Relaxed structures: TaC

Superlattices of TaC and TiC were built with (001) interfaces. Each has n planes of Ta and then n of Ti, and n was varied. Each stands free: its atoms and lattice relaxed, so the two kinds of layer share one in-plane lattice. The two pure crystals are given unstrained, in the same structure.

TaTiC2 (P4/mmm), 1 + 1 superlattice, relaxed in PBEsol (our DFT code):
{"group": "P4/mmm", "cell": {"a": 3.099, "c": 4.358}, "sites": [["C", "1b", 0, 0, 0.5], ["C", "1c", 0.5, 0.5, 0], ["Ta", "1d", 0.5, 0.5, 0.5], ["Ti", "1a", 0, 0, 0]]}

TaTiC2 (P4/mmm), 1 + 1 superlattice, relaxed in PBE (VASP):
{"group": "P4/mmm", "cell": {"a": 3.128, "c": 4.396}, "sites": [["C", "1b", 0, 0, 0.5], ["C", "1c", 0.5, 0.5, 0], ["Ta", "1d", 0.5, 0.5, 0.5], ["Ti", "1a", 0, 0, 0]]}

TaTiC2 (P4/mmm), 1 + 1 superlattice, relaxed in r2SCAN (our DFT code):
{"group": "P4/mmm", "cell": {"a": 3.118, "c": 4.384}, "sites": [["C", "1b", 0, 0, 0.5], ["C", "1c", 0.5, 0.5, 0], ["Ta", "1d", 0.5, 0.5, 0.5], ["Ti", "1a", 0, 0, 0]]}

TaTiC2 (P4/nmm), 2 + 2 superlattice, relaxed in PBEsol (our DFT code):
{"group": "P4/nmm", "origin": 2, "cell": {"a": 3.097, "c": 8.743}, "sites": [["C", "2c", 0.25, 0.25, 0.3726], ["C", "2c", 0.25, 0.25, 0.8776], ["Ta", "2c", 0.25, 0.25, 0.6341], ["Ti", "2c", 0.25, 0.25, 0.1187]]}
